Crystal record: TiNi3 (I4/mmm)

The starting structure is a calculated one from the Alexandria database (agm001281677).

Method
The geometry is from r2SCAN (VASP, 450 eV cutoff) under symmetry constraints. Single-point runs followed with TM (VASP). Values from PBEsol (GPAW) and the machine-learned potential MACE-MPA-0 follow a separate relaxation.

Computing times, on virtual CPUs of a shared Intel Xeon server
Method | k-points | One run
r2SCAN (VASP) | 15×15×15 | not given
r2SCAN (GPAW) | 15×15×15 | 3.4 min on 8 CPUs
PBEsol (GPAW) | 15×15×15 | 98 s on 6 CPUs
TM (VASP) | 15×15×15 | not given
MACE-MPA-0 | n/a | under 1 s on 1 CPU
One run is the wall time to compute the 4-atom cell from scratch, at fixed geometry with those k-points, plus any analysis of its bands, orbitals and charges, which differs between methods.

The properties listed below are for a state with no moment on Ni. The Fermi velocity is from interpolated bands, which at times puts it 10 to 20% too low. TM is Tao and Mo's meta-GGA, which comes from an expansion of the density matrix. The density of states is a broadened average over interpolated bands, and can be 20% or more from the value at the Fermi level itself.

Structure
The crystal is tetragonal, I4/mmm (No. 139), with a = 3.563 Å, c = 7.233 Å. Its sites are Ti 2a (0, 0, 0); Ni 2b (0, 0, 1/2), 4d (0, 1/2, 1/4).

Properties
Property | Method and value
Formation energy (eV/atom) | r2SCAN gives −0.406, PBEsol gives −0.448, MACE-MPA-0 gives −0.415
Volume per atom (Å³) | r2SCAN gives 11.48, PBEsol gives 11.35, MACE-MPA-0 gives 11.98
Bulk modulus (GPa) | MACE-MPA-0 gives 180
Density of states at E_F (states/eV per atom) | r2SCAN gives 0.72, PBEsol gives 0.80, TM gives 0.79
Highest phonon at Γ (cm⁻¹) | PBEsol gives 269, MACE-MPA-0 gives 229
Mean Fermi velocity (10⁵ m/s) | r2SCAN gives 2.4, PBEsol gives 2.1, TM gives 2.2

It has no band gap in r2SCAN, and the states at the Fermi level are mainly Ni d. The force field MEAM disagrees on the highest TO phonon at Γ, giving 338 cm⁻¹.

Stability
At 0 K, PBEsol finds no imaginary vibration at the zone centre.